BiAsCr2O6 (R3)

This crystal was modelled from BiCrO3 (R32; itself made from Cr2O3 by substitution) by replacing 50% of the Bi by Sb in an ordered pattern, then replacing Sb by As.

Quantum ESPRESSO relaxed the cell in PBE, with GBRV 1.5 ultrasoft PBE pseudopotentials, cutoffs of 50 Ry for the orbitals and 400 Ry for the density, and Gaussian smearing of 0.02 eV. That geometry also served for rVV10+U (VASP; U = 3.7 eV on Cr d). A copy was also relaxed with the machine-learned potential PET-OMat-S.

Computing times, on virtual CPUs of a shared server
Method | k-points | One run
PBE (Quantum ESPRESSO) | 5×5×5 | 2.6 min on 4 CPUs
rVV10+U (VASP) | 5×5×5 | not given
r2SCAN (VASP) | 5×5×5 | not given
PET-OMat-S | n/a | under 1 s on 1 CPU
One run is the wall time to compute the 10-atom cell from scratch, at fixed geometry with those k-points, plus any analysis of its bands, orbitals and charges, which differs between methods.

Spin-orbit coupling is left out of the properties listed below, though the crystal holds Bi. Bulk BiAsCr2O6 was computed with parallel spins. At its relaxed geometry under PBE, one antiparallel start ends within 15 meV per magnetic atom, so the true order is left open.

The crystal is trigonal (R3). Its primitive cell in fractional coordinates:
a, b, c = 5.839, 5.839, 5.839 Å; α, β, γ = 54.67°, 54.67°, 54.67°
O 0.3595 0.9927 0.6378
O 0.9927 0.6378 0.3595
O 0.6378 0.3595 0.9927
O 0.2513 0.4365 0.8029
O 0.8029 0.2513 0.4365
O 0.4365 0.8029 0.2513
Cr 0.3975 0.3975 0.3975
Cr 0.5986 0.5986 0.5986
As 0.1129 0.1129 0.1129
Bi 0.9101 0.9101 0.9101

At 0 K, PET-OMat-S finds no imaginary vibration in a supercell of 80 atoms.

Property | Method and value
Band gap (eV) | PBE gives 0.32, rVV10+U gives 1.28
Formation energy (eV/atom) | PBE gives −1.370
Spin moment per atom (μB) | PBE gives 0.60, rVV10+U gives 0.60
Volume per atom (Å³) | PBE gives 12.33, PET-OMat-S gives 12.62
Bulk modulus (GPa) | PET-OMat-S gives 118

In PBE the valence edge is mainly Cr d and O p; the conduction edge is mainly Cr d.